Relaxed structures: BaCuBSe3

Hydrostatic pressure was applied to BaCuBSe3. The atoms and the lattice relaxed at each pressure.

BaCuBSe3 (C2/m), at 2 GPa, relaxed in HSE06:
{"group": "C2/m", "cell": {"a": 11.697, "b": 6.831, "c": 7.985, "beta": 116.73}, "sites": [["B", "4i", 0.0448, 0.5, 0.7427], ["Ba", "4i", 0.2043, 0, 0.7238], ["Cu", "4g", 0, 0.2004, 0], ["Se", "4i", 0.2269, 0.5, 0.8309], ["Se", "8j", 0.0542, 0.2552, 0.3094]]}

BaCuBSe3 (C2/m), at 2 GPa, relaxed in PBEsol:
{"group": "C2/m", "cell": {"a": 11.357, "b": 6.802, "c": 7.881, "beta": 119.45}, "sites": [["B", "4i", 0.0544, 0.5, 0.7426], ["Ba", "4i", 0.2155, 0, 0.7329], ["Cu", "4g", 0, 0.1902, 0], ["Se", "4i", 0.2469, 0.5, 0.8336], ["Se", "8j", 0.0491, 0.2545, 0.3129]]}

BaCuBSe3 (C2/m), at 2 GPa, relaxed in r2SCAN:
{"group": "C2/m", "cell": {"a": 11.7, "b": 6.84, "c": 7.971, "beta": 117.91}, "sites": [["B", "4i", 0.0486, 0.5, 0.7447], ["Ba", "4i", 0.2084, 0, 0.7256], ["Cu", "4g", 0, 0.1913, 0], ["Se", "4i", 0.2322, 0.5, 0.8304], ["Se", "8j", 0.0514, 0.255, 0.3081]]}

BaCuBSe3 (C2/m), at 4 GPa, relaxed in HSE06:
{"group": "C2/m", "cell": {"a": 11.46, "b": 6.777, "c": 7.907, "beta": 118.39}, "sites": [["B", "4i", 0.0497, 0.5, 0.7401], ["Ba", "4i", 0.2098, 0, 0.7272], ["Cu", "4g", 0, 0.1985, 0], ["Se", "4i", 0.2378, 0.5, 0.8325], ["Se", "8j", 0.052, 0.2548, 0.3135]]}

BaCuBSe3 (C2/m), at 4 GPa, relaxed in PBEsol:
{"group": "C2/m", "cell": {"a": 11.187, "b": 6.759, "c": 7.795, "beta": 120.44}, "sites": [["B", "4i", 0.055, 0.5, 0.7385], ["Ba", "4i", 0.2187, 0, 0.7372], ["Cu", "4g", 0, 0.1903, 0], ["Se", "4i", 0.2484, 0, 0.168], ["Se", "8j", 0.05, 0.2541, 0.3175]]}

BaCuBSe3 (C2/m), at 4 GPa, relaxed in r2SCAN:
{"group": "C2/m", "cell": {"a": 11.474, "b": 6.799, "c": 7.902, "beta": 119.42}, "sites": [["B", "4i", 0.0525, 0.5, 0.742], ["Ba", "4i", 0.2136, 0, 0.7294], ["Cu", "4g", 0, 0.191, 0], ["Se", "4i", 0.242, 0.5, 0.8325], ["Se", "8j", 0.0497, 0.2549, 0.3119]]}

BaCuBSe3 (C2/m), at 6 GPa, relaxed in HSE06:
{"group": "C2/m", "cell": {"a": 11.287, "b": 6.734, "c": 7.838, "beta": 119.51}, "sites": [["B", "4i", 0.0518, 0.5, 0.7374], ["Ba", "4i", 0.2135, 0, 0.731], ["Cu", "4g", 0, 0.1975, 0], ["Se", "4i", 0.2442, 0.5, 0.8328], ["Se", "8j", 0.0517, 0.2544, 0.3171]]}

BaCuBSe3 (C2/m), at 6 GPa, relaxed in PBEsol:
{"group": "C2/m", "cell": {"a": 11.06, "b": 6.715, "c": 7.722, "beta": 121.08}, "sites": [["B", "4i", 0.0546, 0.5, 0.7352], ["Ba", "4i", 0.2207, 0, 0.7411], ["Cu", "4g", 0, 0.1906, 0], ["Se", "4i", 0.246, 0, 0.1704], ["Se", "8j", 0.0514, 0.2536, 0.3213]]}

BaCuBSe3 (C2/m), at 6 GPa, relaxed in r2SCAN:
{"group": "C2/m", "cell": {"a": 11.307, "b": 6.762, "c": 7.836, "beta": 120.4}, "sites": [["B", "4i", 0.0541, 0.5, 0.7392], ["Ba", "4i", 0.2169, 0, 0.7332], ["Cu", "4g", 0, 0.1909, 0], ["Se", "4i", 0.2477, 0.5, 0.8327], ["Se", "8j", 0.0497, 0.2547, 0.3154]]}
